Hf5SSe8Te (Cm)

The starting structure is that of HfSe2 (P-3m1), with 1/10 of the Se replaced by Te and 1/10 of the Se replaced by S in one ordered arrangement.

The geometry is from HSE06+D3 (VASP, 450 eV cutoff) under symmetry constraints. Values from r2SCAN+D3(BJ) (our DFT code) and the machine-learned potential PET-MAD-S 1.6+D3(BJ) follow a separate relaxation.

Computing times, on virtual CPUs of a shared AMD EPYC server
Method | k-points | One run
HSE06+D3 (VASP) | 3×3×3 | not given
r2SCAN+D3(BJ) (our DFT code) | 4×4×4 | 1.7 min on 2 CPUs
r2SCAN+rVV10 (our DFT code) | 4×4×4 | 55 s on 2 CPUs
HSE03 (VASP) | 3×3×3 | not given
PET-MAD-S 1.6+D3(BJ) | n/a | under 1 s on 1 CPU
One run is the wall time to compute the 15-atom cell from scratch, at fixed geometry with those k-points, plus any analysis of its bands, orbitals and charges, which differs between methods. Semilocal runs correct the energies, forces and stresses of HSE06+D3 (VASP) for a coarse k-mesh, and a single run's time leaves them out.

Spin-orbit coupling is left out of the properties listed below, though the crystal holds Te. The formation energy's elemental references include the S8 molecule. HSE06+D3 (VASP): In tests on layered crystals, this functional mostly had a layer's own lattice within 1%, but put the layers 2 to 3% too far apart. The HSE06+D3 k-mesh is coarse, which can put its gap about 0.05 eV off.

Method | Band gap (eV) | Formation energy (eV/atom) | Volume per atom (Å³) | Bulk modulus (GPa)
HSE06+D3 | 1.02 | n/a | 25.99 | n/a
r2SCAN+D3(BJ) | 0.70 | −1.525 | 25.70 | n/a
PET-MAD-S 1.6+D3(BJ) | n/a | −1.528 | 25.40 | 31

In HSE06+D3 the gap is indirect; the valence edge is mainly Se p. Local-orbital LDA in the program GPAW disagrees on the band gap, giving 0.21 eV. VdW-DF-cx in the program VASP disagrees on the band gap, giving 0.34 eV.

At 0 K, rVV10 in our DFT code finds no imaginary vibration at the zone centre.

data_Hf5SSe8Te
_symmetry_space_group_name_H-M 'Cm'
_symmetry_Int_Tables_number 8
_cell_length_a 6.485
_cell_length_b 18.724
_cell_length_c 6.421
_cell_angle_alpha 90
_cell_angle_beta 90.86
_cell_angle_gamma 90
loop_
_atom_site_label
_atom_site_fract_x
_atom_site_fract_y
_atom_site_fract_z
S1 0.0601 0 0.7848
Se1 0.2373 0.2994 0.2358
Se2 0.0646 0.1999 0.7507
Se3 0.2372 0.1016 0.2386
Se4 0.0633 0.4013 0.7561
Te1 0.7361 0 0.2825
Hf1 0.4033 0.3995 0.9926
Hf2 0.4 0.2003 0.9947
Hf3 0.3923 0 0.9956